Sn2Pt2S7Se (Cm)

The starting structure is that of SnS2 (Fd-3m), with 1/2 of the Sn replaced by Pt and 1/8 of the S replaced by Se in one ordered arrangement.

VASP relaxed the cell in PBE, with PBE PAW potentials (S, Se, Sn_d, Pt), a 450 eV cutoff, Gaussian smearing of 0.02 eV. That geometry also served for the hybrid HSE06@PBE (GPAW). A copy was also relaxed with the machine-learned potential PET-OMAD-S.

Computing times, on virtual CPUs of a shared server
Method | k-points | One run
PBE (VASP) | 4×4×4 | not given
HSE06@PBE (GPAW) | 3×3×3 | 4.4 min on 6 CPUs
PET-OMAD-S | n/a | under 1 s on 1 CPU
One run is the wall time to compute the 12-atom cell from scratch, at fixed geometry with those k-points, plus any analysis of its bands, orbitals and charges, which differs between methods.

The HSE06@PBE k-mesh misses a band edge, which was reached by a step of 0.34 eV along the PBE bands. Spin-orbit coupling is left out of the properties listed below, though the crystal holds Pt. The formation energy's elemental references include the S8 molecule.

Property | Method and value
Band gap (eV) | PBE gives 0.74, HSE06@PBE gives 1.57
Formation energy (eV/atom) | PBE gives −0.383, PET-OMAD-S gives −0.442
Volume per atom (Å³) | PBE gives 23.37, PET-OMAD-S gives 22.17
Bulk modulus (GPa) | PET-OMAD-S gives 41

In PBE the gap is indirect; the valence edge is mainly S p; the conduction edge is mainly Pt d and S p.

At 0 K, PET-OMAD-S finds no imaginary vibration at the zone centre.

The crystal is monoclinic (Cm). Its primitive cell in extended XYZ format, in Å:
12
Lattice="3.6437 -2.0407 6.0841 -3.6437 -2.0407 6.0841 0 -4.2831 -6.0868" pbc="T T T"
S 0 -4.052 1.008
S 1.816 -5.075 3.702
S -1.816 -5.075 3.702
S 0 -2.178 3.604
S 0 -4.262 9.643
S -1.819 -3.218 6.951
S 1.819 -3.218 6.951
Se 0 -6.226 7.008
Sn 0 -4.122 5.307
Sn 0 -6.3 2.289
Pt -1.804 -3.13 2.289
Pt 1.804 -3.13 2.289